Relaxed structures: CeB3C3

In CeB3C3, every Ce atom was replaced by Ca, Nd or Gd. Each began in the structure of CeB3C3, and the atoms and the lattice relaxed within its symmetry.

CaB3C3 (R3m), held on the lattice of CeB3C3, relaxed in PBEsol:
{"group": "R3m", "cell": {"a": 6.024, "c": 6.289}, "sites": [["B", "9b", 0.0961, 0.548, 0.1046], ["C", "9b", 0.1934, 0.3868, 0.2336], ["Ca", "3a", 0, 0, 0.9854]]}
